Relaxed structures: TiSi

In strained TiSi, one Ti atom in 16 was replaced by V, Zr or Nb. All runs used one cell of 32 atoms, in which the atoms and the lattice normal to the strained plane relaxed.

TiSi (Cmmm), under +1.2% of biaxial strain in the (100) plane, relaxed in PBEsol (VASP):
{"group": "Cmmm", "cell": {"a": 3.57, "b": 4.176, "c": 3.831}, "sites": [["Si", "2c", 0, 0.5, 0.5], ["Ti", "2a", 0, 0, 0]]}

V substituting for Ti in TiSi (Cmmm), under +1.2% of biaxial strain in the (100) plane, 1 in 16, relaxed in PBEsol (VASP):
{"group": "Fmmm", "cell": {"a": 8.351, "b": 14.188, "c": 15.322}, "sites": [["Si", "16j", 0.25, 0.25, 0.1244], ["Si", "16m", 0, 0.1225, 0.3756], ["Si", "16m", 0, 0.1254, 0.1244], ["Si", "16n", 0.2462, 0, 0.3752], ["Ti", "4a", 0, 0, 0], ["Ti", "8c", 0, 0.25, 0.25], ["Ti", "8h", 0, 0.25, 0], ["Ti", "8i", 0, 0, 0.2474], ["Ti", "16k", 0.25, 0.1247, 0.25], ["Ti", "16o", 0.2463, 0.1233, 0.5], ["V", "4b", 0, 0, 0.5]]}

Zr substituting for Ti in TiSi (Cmmm), under +1.2% of biaxial strain in the (100) plane, 1 in 16, relaxed in PBEsol (VASP):
{"group": "Fmmm", "cell": {"a": 8.351, "b": 14.438, "c": 15.322}, "sites": [["Si", "16j", 0.25, 0.25, 0.1257], ["Si", "16m", 0, 0.1244, 0.1263], ["Si", "16m", 0, 0.1295, 0.3737], ["Si", "16n", 0.2379, 0, 0.126], ["Ti", "4a", 0, 0, 0], ["Ti", "8c", 0, 0.25, 0.25], ["Ti", "8h", 0, 0.2492, 0.5], ["Ti", "8i", 0, 0, 0.2554], ["Ti", "16k", 0.25, 0.1255, 0.25], ["Ti", "16o", 0.2442, 0.1272, 0], ["Zr", "4b", 0, 0, 0.5]]}

Nb substituting for Ti in TiSi (Cmmm), under +1.2% of biaxial strain in the (100) plane, 1 in 16, relaxed in PBEsol (VASP):
{"group": "Fmmm", "cell": {"a": 8.351, "b": 14.292, "c": 15.322}, "sites": [["Nb", "4b", 0, 0, 0.5], ["Si", "16j", 0.25, 0.25, 0.1251], ["Si", "16m", 0, 0.1248, 0.1254], ["Si", "16m", 0, 0.1264, 0.3743], ["Si", "16n", 0.2454, 0, 0.1255], ["Ti", "4a", 0, 0, 0], ["Ti", "8c", 0, 0.25, 0.25], ["Ti", "8h", 0, 0.249, 0.5], ["Ti", "8i", 0, 0, 0.2519], ["Ti", "16k", 0.25, 0.1251, 0.25], ["Ti", "16o", 0.248, 0.1252, 0]]}
